Relaxed structures: BaNiO3

In BaNiO3, every O atom was replaced by S or Se. Each began in the structure of BaNiO3, and the atoms and the lattice relaxed within its symmetry.

BaNiSe3 (P63/mmc), unstable to distortion according to a learned potential, relaxed in r2SCAN:
{"group": "P6_3/mmc", "cell": {"a": 6.831, "c": 6.095}, "sites": [["Ba", "2c", "1/3", "2/3", 0.25], ["Ni", "2a", 0, 0, 0], ["Se", "6h", 0.1588, 0.3176, 0.75]]}
